Crystal record: Ni2AgCuIn8 (P422)

The starting structure is that of AgIn2 (I4/mcm), with 1/2 of the Ag replaced by Ni and 1/4 of the Ag replaced by Cu in one ordered arrangement.

How was it computed?
The geometry is from r2SCAN (our DFT code, 500 eV cutoff) under symmetry constraints. Values from the hybrid HSE06 (our DFT code) and PBEsol (our DFT code) follow a separate relaxation.

Computing times, on virtual CPUs of a shared AMD EPYC server
Method | k-points | One run
r2SCAN (our DFT code) | 5×5×6 | 1.7 min on 1 CPU
PBEsol (our DFT code) | 5×5×6 | 74 s on 1 CPU
r2SCAN+rVV10 (our DFT code) | 5×5×6 | 60 s on 1 CPU
HSE06 (our DFT code) | 5×5×6 | 82 s on 8 CPUs
HSE12+SOC (our DFT code) | 5×5×6 | 7.3 min on 16 CPUs
One run is the wall time to compute the 12-atom cell from scratch, at fixed geometry with those k-points, plus any analysis of its bands, orbitals and charges, which differs between methods.

r2SCAN: This metal's shear constants change too much with the k-mesh or smearing to give. The properties listed below are for a state with no moment on Ni. HSE06 tends to make a metal's bands too wide and its moments too large, so a GGA is often nearer to measurement. The density of states is a broadened average over interpolated bands, and can be 20% or more from the value at the Fermi level itself.

Where are the atoms?
The crystal is tetragonal (P422). Its primitive cell in extended XYZ format, in Å:
12
Lattice="6.6444 0 0 0 6.6444 0 0 0 5.3343" pbc="T T T"
Ni 3.322 3.322 2.667
Ni 3.322 3.322 0
Cu 0 0 2.667
Ag 0 0 0
In 1.166 2.329 1.355
In 1.166 4.316 3.98
In 2.329 5.478 1.355
In 2.329 1.166 3.98
In 4.316 5.478 3.98
In 4.316 1.166 1.355
In 5.478 2.329 3.98
In 5.478 4.316 1.355

What does the calculation predict?
Method | Formation energy (eV/atom) | Volume per atom (Å³) | Bulk modulus (GPa) | Density of states within 0.4 eV of E_F (states/eV per atom)
r2SCAN | −0.078 | 19.63 | 78 | 0.42
HSE06 | −0.108 | 19.97 | n/a | 0.37
PBEsol | −0.089 | 19.22 | 82 | 0.44

It has no band gap in r2SCAN, and the states at the Fermi level are mainly In p and Ni d. It has none in HSE06 or HSE12+SOC either. Local-orbital vdW-DF2 in the program SIESTA disagrees on the volume per atom, giving 23.88 Å³.

What is known of its stability?
At 0 K, PBEsol finds no imaginary vibration at the zone centre.